BaTiP2 (Cmcm)

This crystal was derived from BaTiAs2 (Cmcm) by replacing As by P.

Structure relaxed by r2SCAN in the program VASP. Relaxed separately: PBEsol (VASP) and the machine-learned potential MACE-MPA-0+D3(BJ).

Computing times, on virtual CPUs of a shared Intel Xeon server
Method | k-points | One run
r2SCAN (VASP) | 5×5×5 | not given
r2SCAN (GPAW) | 5×5×5 | 13 min on 8 CPUs
PBEsol (VASP) | 5×5×5 | not given
rSCAN (VASP) | 5×5×5 | not given
SCAN+rVV10 (VASP) | 5×5×5 | not given
MACE-MPA-0+D3(BJ) | n/a | under 1 s on 1 CPU
One run is the wall time to compute the 8-atom cell from scratch, at fixed geometry with those k-points, plus any analysis of its bands, orbitals and charges, which differs between methods.

A machine-learned potential finds that this structure, once disturbed, distorts and gains at least 58 meV per atom. The formation energy's elemental references include orthorhombic P.

The crystal is orthorhombic (Cmcm). Its primitive cell in JSON:
{"lattice_angstrom": [[4.3329, 0.0, 0.0], [0.0, 0.0, 4.9874], [2.1664, -9.0522, 0.0]], "species": ["Ti", "Ti", "P", "P", "P", "P", "Ba", "Ba"], "fractional": [[0.2927, 0.75, 0.4145], [0.7073, 0.25, 0.5855], [0.4195, 0.75, 0.1609], [0.5805, 0.25, 0.8391], [0.729, 0.75, 0.542], [0.271, 0.25, 0.458], [0.0838, 0.75, 0.8324], [0.9162, 0.25, 0.1676]]}

Formation energy (eV/atom): r2SCAN gives −1.192, PBEsol gives −1.033, MACE-MPA-0+D3(BJ) gives −0.976
Volume per atom (Å³): r2SCAN gives 24.45, PBEsol gives 23.10, MACE-MPA-0+D3(BJ) gives 22.89
Bulk modulus (GPa): MACE-MPA-0+D3(BJ) gives 57

It has no band gap in r2SCAN.

At 0 K, MACE-MPA-0+D3(BJ) finds no imaginary vibration in a supercell of 32 atoms.